Relaxed structures: MnNiF4

Biaxial strain was applied to MnNiF4 in the (100) plane. Positive strain is tensile. Indices refer to the conventional cell of the ordered crystal (Cmmm). On the tetragonal axes of the simpler crystal in which Mn and Ni aren't told apart, (100) is of the type {110}. The atoms and the rest of the lattice relaxed, so that the only stress is the imposed one.

MnNiF4 (Cmmm), +0.75% biaxial strain in the (100) plane, spin-polarized, relaxed in PBEsol (VASP):
{"group": "Cmmm", "cell": {"a": 6.644, "b": 6.773, "c": 3.17}, "sites": [["F", "4g", 0.1924, 0.5, 0], ["F", "4j", 0, 0.2027, 0.5], ["Mn", "2a", 0, 0, 0], ["Ni", "2c", 0, 0.5, 0.5]]}

MnNiF4 (Cmmm), +1.5% biaxial strain in the (100) plane, spin-polarized, relaxed in PBEsol (VASP):
{"group": "Cmmm", "cell": {"a": 6.616, "b": 6.824, "c": 3.194}, "sites": [["F", "4g", 0.1919, 0.5, 0], ["F", "4j", 0, 0.2023, 0.5], ["Mn", "2a", 0, 0, 0], ["Ni", "2c", 0, 0.5, 0.5]]}

MnNiF4 (Cmmm), +2.25% biaxial strain in the (100) plane, spin-polarized, relaxed in PBEsol (VASP):
{"group": "Cmmm", "cell": {"a": 6.588, "b": 6.874, "c": 3.217}, "sites": [["F", "4g", 0.1914, 0.5, 0], ["F", "4j", 0, 0.202, 0.5], ["Mn", "2a", 0, 0, 0], ["Ni", "2c", 0, 0.5, 0.5]]}

MnNiF4 (Cmmm), +2.25% biaxial strain in the (100) plane, other dimensions held, spin-polarized, relaxed in PBEsol (VASP):
{"group": "Cmmm", "cell": {"a": 6.673, "b": 6.874, "c": 3.217}, "sites": [["F", "4g", 0.1913, 0.5, 0], ["F", "4j", 0, 0.2017, 0.5], ["Mn", "2a", 0, 0, 0], ["Ni", "2c", 0, 0.5, 0.5]]}
